Relaxed structures: Ge3Te4

The outermost plane of Te on both faces of a (001) film of Ge3Te4 was replaced by S or Se. The film has 14 atoms in its cell. They relaxed, at the in-plane lattice that an earlier step gave it.

A (001) film of Ge3Te4, about 12 Å thick, relaxed in PBEsol:
14
Lattice="3.935 0 0 -1.9675 7.6983 0 0 0 22.9517" pbc="T T F"
Te 0 3.537 6.457
Te 1.967 7.178 7.016
Ge 1.967 1.473 7.148
Ge 1.967 4.55 8.259
Te 1.967 2.032 9.778
Ge 1.967 7.673 9.856
Te 0 5.578 10.2
Te 0 0.419 12.752
Ge 0 6.023 13.096
Te 1.967 3.966 13.173
Ge 1.967 1.448 14.693
Ge 1.967 4.525 15.803
Te 0 6.519 15.936
Te 0 2.461 16.495

A (001) film of Ge3Te4, about 12 Å thick, relaxed in r2SCAN:
14
Lattice="3.935 0 0 -1.9675 7.6983 0 0 0 22.9517" pbc="T T F"
Te 0 3.589 6.349
Te 1.967 7.173 6.947
Ge 1.967 1.433 7.048
Ge 1.967 4.538 8.136
Te 1.967 2.036 9.668
Ge 1.967 7.667 9.867
Te 0 5.591 10.19
Te 0 0.406 12.761
Ge 0 6.029 13.085
Te 1.967 3.961 13.284
Ge 1.967 1.46 14.816
Ge 1.967 4.565 15.903
Te 0 6.523 16.004
Te 0 2.408 16.602

A (001) film of Ge3Te4, about 12 Å thick, with S for the outermost Te, relaxed in PBEsol:
14
Lattice="3.935 0 0 -1.9675 7.6983 0 0 0 23.0372" pbc="T T F"
S 0 3.536 7.009
Ge 1.967 1.407 7.128
Te 1.967 7.127 7.093
Ge 1.967 4.42 8.179
Te 1.967 1.878 9.81
Ge 1.967 7.551 9.914
Te 0 5.539 10.265
Te 0 0.458 12.772
Ge 0 6.145 13.123
Te 1.967 4.12 13.227
Ge 1.967 1.578 14.858
Ge 1.967 4.591 15.909
Te 0 6.57 15.945
S 0 2.461 16.028

A (001) film of Ge3Te4, about 12 Å thick, with S for the outermost Te, relaxed in r2SCAN:
14
Lattice="3.935 0 0 -1.9675 7.6983 0 0 0 23.0372" pbc="T T F"
S 0 3.632 6.843
Ge 1.967 1.273 6.973
Te 1.967 7.051 7.026
Ge 1.967 4.356 8.057
Te 1.967 1.872 9.643
Ge 1.967 7.541 9.924
Te 0 5.554 10.278
Te 0 0.444 12.759
Ge 0 6.155 13.114
Te 1.967 4.126 13.394
Ge 1.967 1.641 14.98
Te 0 6.645 16.011
Ge 1.967 4.725 16.064
S 0 2.365 16.195

A (001) film of Ge3Te4, about 12 Å thick, with Se for the outermost Te, relaxed in PBEsol:
14
Lattice="3.935 0 0 -1.9675 7.6983 0 0 0 23.0372" pbc="T T F"
Se 0 3.509 6.757
Te 1.967 7.134 7.069
Ge 1.967 1.414 7.167
Ge 1.967 4.438 8.218
Te 1.967 1.959 9.823
Ge 1.967 7.595 9.903
Te 0 5.562 10.252
Te 0 0.436 12.786
Ge 0 6.101 13.135
Te 1.967 4.039 13.214
Ge 1.967 1.559 14.819
Ge 1.967 4.583 15.87
Te 0 6.562 15.968
Se 0 2.489 16.28

A (001) film of Ge3Te4, about 12 Å thick, with Se for the outermost Te, relaxed in r2SCAN:
14
Lattice="3.935 0 0 -1.9675 7.6983 0 0 0 23.0372" pbc="T T F"
Se 0 3.597 6.609
Ge 1.967 1.285 7.024
Te 1.967 7.074 6.993
Ge 1.967 4.378 8.057
Te 1.967 1.94 9.669
Ge 1.967 7.578 9.943
Te 0 5.573 10.26
Te 0 0.425 12.777
Ge 0 6.118 13.094
Te 1.967 4.058 13.368
Ge 1.967 1.62 14.981
Ge 1.967 4.713 16.013
Te 0 6.622 16.045
Se 0 2.401 16.428
